Relaxed structures: Ba5Sb2OTe

In Ba5Sb2OTe, every Ba atom was replaced by Ca, Sr or Pb. Each began in the structure of Ba5Sb2OTe, and the atoms and the lattice relaxed within its symmetry.

Ba5Sb2OTe (P4/mmm), relaxed in r2SCAN (our DFT code):
{"group": "P4/mmm", "cell": {"a": 5.222, "c": 12.801}, "sites": [["Ba", "1a", 0, 0, 0], ["Ba", "2e", 0, 0.5, 0.5], ["Ba", "2h", 0.5, 0.5, 0.2623], ["O", "1d", 0.5, 0.5, 0.5], ["Sb", "2g", 0, 0, 0.2975], ["Te", "1c", 0.5, 0.5, 0]]}

Ba5Sb2OTe (P4/mmm), relaxed in N12 (VASP):
{"group": "P4/mmm", "cell": {"a": 5.167, "c": 12.654}, "sites": [["Ba", "1a", 0, 0, 0], ["Ba", "2e", 0, 0.5, 0.5], ["Ba", "2h", 0.5, 0.5, 0.2641], ["O", "1d", 0.5, 0.5, 0.5], ["Sb", "2g", 0, 0, 0.296], ["Te", "1c", 0.5, 0.5, 0]]}

Ba5Sb2OTe (P4/mmm), relaxed in LDA (VASP):
{"group": "P4/mmm", "cell": {"a": 5.1, "c": 12.451}, "sites": [["Ba", "1a", 0, 0, 0], ["Ba", "2e", 0, 0.5, 0.5], ["Ba", "2h", 0.5, 0.5, 0.2635], ["O", "1d", 0.5, 0.5, 0.5], ["Sb", "2g", 0, 0, 0.2962], ["Te", "1c", 0.5, 0.5, 0]]}

Ba5Sb2OTe (P4/mmm), relaxed in r2SCAN+rVV10 (our DFT code):
{"group": "P4/mmm", "cell": {"a": 5.192, "c": 12.711}, "sites": [["Ba", "1a", 0, 0, 0], ["Ba", "2e", 0, 0.5, 0.5], ["Ba", "2h", 0.5, 0.5, 0.2627], ["O", "1d", 0.5, 0.5, 0.5], ["Sb", "2g", 0, 0, 0.297], ["Te", "1c", 0.5, 0.5, 0]]}

Ca5Sb2OTe (P4/mmm), relaxed in PBEsol (our DFT code):
{"group": "P4/mmm", "cell": {"a": 4.608, "c": 11.218}, "sites": [["Ca", "1a", 0, 0, 0], ["Ca", "2e", 0, 0.5, 0.5], ["Ca", "2h", 0.5, 0.5, 0.2694], ["O", "1d", 0.5, 0.5, 0.5], ["Sb", "2g", 0, 0, 0.2958], ["Te", "1c", 0.5, 0.5, 0]]}

Ca5Sb2OTe (P4/mmm), relaxed in LDA (VASP):
{"group": "P4/mmm", "cell": {"a": 4.555, "c": 11.064}, "sites": [["Ca", "1a", 0, 0, 0], ["Ca", "2e", 0, 0.5, 0.5], ["Ca", "2h", 0.5, 0.5, 0.2704], ["O", "1d", 0.5, 0.5, 0.5], ["Sb", "2g", 0, 0, 0.2954], ["Te", "1c", 0.5, 0.5, 0]]}

Ca5Sb2OTe (P4/mmm), relaxed in r2SCAN+rVV10 (our DFT code):
{"group": "P4/mmm", "cell": {"a": 4.637, "c": 11.291}, "sites": [["Ca", "1a", 0, 0, 0], ["Ca", "2e", 0, 0.5, 0.5], ["Ca", "2h", 0.5, 0.5, 0.2694], ["O", "1d", 0.5, 0.5, 0.5], ["Sb", "2g", 0, 0, 0.2965], ["Te", "1c", 0.5, 0.5, 0]]}

Ca5Sb2OTe (P4/mmm), relaxed in HSE06 (our DFT code):
{"group": "P4/mmm", "cell": {"a": 4.658, "c": 11.359}, "sites": [["Ca", "1a", 0, 0, 0], ["Ca", "2e", 0, 0.5, 0.5], ["Ca", "2h", 0.5, 0.5, 0.269], ["O", "1d", 0.5, 0.5, 0.5], ["Sb", "2g", 0, 0, 0.2965], ["Te", "1c", 0.5, 0.5, 0]]}

Sr5Sb2OTe (P4/mmm), relaxed in PBEsol (our DFT code):
{"group": "P4/mmm", "cell": {"a": 4.88, "c": 11.903}, "sites": [["O", "1d", 0.5, 0.5, 0.5], ["Sb", "2g", 0, 0, 0.297], ["Sr", "1a", 0, 0, 0], ["Sr", "2e", 0, 0.5, 0.5], ["Sr", "2h", 0.5, 0.5, 0.2655], ["Te", "1c", 0.5, 0.5, 0]]}

Sr5Sb2OTe (P4/mmm), relaxed in LDA (VASP):
{"group": "P4/mmm", "cell": {"a": 4.839, "c": 11.763}, "sites": [["O", "1d", 0.5, 0.5, 0.5], ["Sb", "2g", 0, 0, 0.2965], ["Sr", "1a", 0, 0, 0], ["Sr", "2e", 0, 0.5, 0.5], ["Sr", "2h", 0.5, 0.5, 0.2663], ["Te", "1c", 0.5, 0.5, 0]]}

Sr5Sb2OTe (P4/mmm), relaxed in r2SCAN+rVV10 (our DFT code):
{"group": "P4/mmm", "cell": {"a": 4.913, "c": 11.987}, "sites": [["O", "1d", 0.5, 0.5, 0.5], ["Sb", "2g", 0, 0, 0.2973], ["Sr", "1a", 0, 0, 0], ["Sr", "2e", 0, 0.5, 0.5], ["Sr", "2h", 0.5, 0.5, 0.2655], ["Te", "1c", 0.5, 0.5, 0]]}

Sr5Sb2OTe (P4/mmm), relaxed in HSE06 (our DFT code):
{"group": "P4/mmm", "cell": {"a": 4.929, "c": 12.054}, "sites": [["O", "1d", 0.5, 0.5, 0.5], ["Sb", "2g", 0, 0, 0.2975], ["Sr", "1a", 0, 0, 0], ["Sr", "2e", 0, 0.5, 0.5], ["Sr", "2h", 0.5, 0.5, 0.265], ["Te", "1c", 0.5, 0.5, 0]]}

Pb5Sb2OTe (P4/mmm), unstable to distortion according to a learned potential, relaxed in PBEsol (our DFT code):
{"group": "P4/mmm", "cell": {"a": 4.805, "c": 11.461}, "sites": [["O", "1d", 0.5, 0.5, 0.5], ["Pb", "1a", 0, 0, 0], ["Pb", "2e", 0, 0.5, 0.5], ["Pb", "2h", 0.5, 0.5, 0.2684], ["Sb", "2g", 0, 0, 0.2903], ["Te", "1c", 0.5, 0.5, 0]]}

Pb5Sb2OTe (P4/mmm), unstable to distortion according to a learned potential, relaxed in N12 (VASP):
{"group": "P4/mmm", "cell": {"a": 4.822, "c": 11.492}, "sites": [["O", "1d", 0.5, 0.5, 0.5], ["Pb", "1a", 0, 0, 0], ["Pb", "2e", 0, 0.5, 0.5], ["Pb", "2h", 0.5, 0.5, 0.2705], ["Sb", "2g", 0, 0, 0.2909], ["Te", "1c", 0.5, 0.5, 0]]}

Pb5Sb2OTe (P4/mmm), unstable to distortion according to a learned potential, relaxed in LDA (VASP):
{"group": "P4/mmm", "cell": {"a": 4.768, "c": 11.351}, "sites": [["O", "1d", 0.5, 0.5, 0.5], ["Pb", "1a", 0, 0, 0], ["Pb", "2e", 0, 0.5, 0.5], ["Pb", "2h", 0.5, 0.5, 0.27], ["Sb", "2g", 0, 0, 0.2899], ["Te", "1c", 0.5, 0.5, 0]]}

Pb5Sb2OTe (P4/mmm), unstable to distortion according to a learned potential, relaxed in r2SCAN+rVV10 (our DFT code):
{"group": "P4/mmm", "cell": {"a": 4.825, "c": 11.543}, "sites": [["O", "1d", 0.5, 0.5, 0.5], ["Pb", "1a", 0, 0, 0], ["Pb", "2e", 0, 0.5, 0.5], ["Pb", "2h", 0.5, 0.5, 0.2677], ["Sb", "2g", 0, 0, 0.29], ["Te", "1c", 0.5, 0.5, 0]]}

Pb5Sb2OTe (P4/mmm), unstable to distortion according to a learned potential, relaxed in HSE06 (our DFT code):
{"group": "P4/mmm", "cell": {"a": 4.843, "c": 11.585}, "sites": [["O", "1d", 0.5, 0.5, 0.5], ["Pb", "1a", 0, 0, 0], ["Pb", "2e", 0, 0.5, 0.5], ["Pb", "2h", 0.5, 0.5, 0.2679], ["Sb", "2g", 0, 0, 0.2909], ["Te", "1c", 0.5, 0.5, 0]]}

Sr5Sb2OTe (P4/mmm), held on the lattice of Ba5Sb2OTe, relaxed in r2SCAN (our DFT code):
{"group": "P4/mmm", "cell": {"a": 5.222, "c": 12.802}, "sites": [["O", "1d", 0.5, 0.5, 0.5], ["Sb", "2g", 0, 0, 0.3063], ["Sr", "1a", 0, 0, 0], ["Sr", "2e", 0, 0.5, 0.5], ["Sr", "2h", 0.5, 0.5, 0.2694], ["Te", "1c", 0.5, 0.5, 0]]}

Sr5Sb2OTe (P4/mmm), held on the lattice of Ba5Sb2OTe, relaxed in PBEsol (our DFT code):
{"group": "P4/mmm", "cell": {"a": 5.148, "c": 12.6}, "sites": [["O", "1d", 0.5, 0.5, 0.5], ["Sb", "2g", 0, 0, 0.3051], ["Sr", "1a", 0, 0, 0], ["Sr", "2e", 0, 0.5, 0.5], ["Sr", "2h", 0.5, 0.5, 0.2688], ["Te", "1c", 0.5, 0.5, 0]]}

Sr5Sb2OTe (P4/mmm), held on the lattice of Ba5Sb2OTe, relaxed in LDA (VASP):
{"group": "P4/mmm", "cell": {"a": 5.1, "c": 12.454}, "sites": [["O", "1d", 0.5, 0.5, 0.5], ["Sb", "2g", 0, 0, 0.3048], ["Sr", "1a", 0, 0, 0], ["Sr", "2e", 0, 0.5, 0.5], ["Sr", "2h", 0.5, 0.5, 0.2698], ["Te", "1c", 0.5, 0.5, 0]]}

Sr5Sb2OTe (P4/mmm), held on the lattice of Ba5Sb2OTe, relaxed in r2SCAN+rVV10 (our DFT code):
{"group": "P4/mmm", "cell": {"a": 5.193, "c": 12.713}, "sites": [["O", "1d", 0.5, 0.5, 0.5], ["Sb", "2g", 0, 0, 0.3055], ["Sr", "1a", 0, 0, 0], ["Sr", "2e", 0, 0.5, 0.5], ["Sr", "2h", 0.5, 0.5, 0.269], ["Te", "1c", 0.5, 0.5, 0]]}

Sr5Sb2OTe (P4/mmm), held on the lattice of Ba5Sb2OTe, relaxed in HSE06 (our DFT code):
{"group": "P4/mmm", "cell": {"a": 5.207, "c": 12.798}, "sites": [["O", "1d", 0.5, 0.5, 0.5], ["Sb", "2g", 0, 0, 0.3058], ["Sr", "1a", 0, 0, 0], ["Sr", "2e", 0, 0.5, 0.5], ["Sr", "2h", 0.5, 0.5, 0.2689], ["Te", "1c", 0.5, 0.5, 0]]}
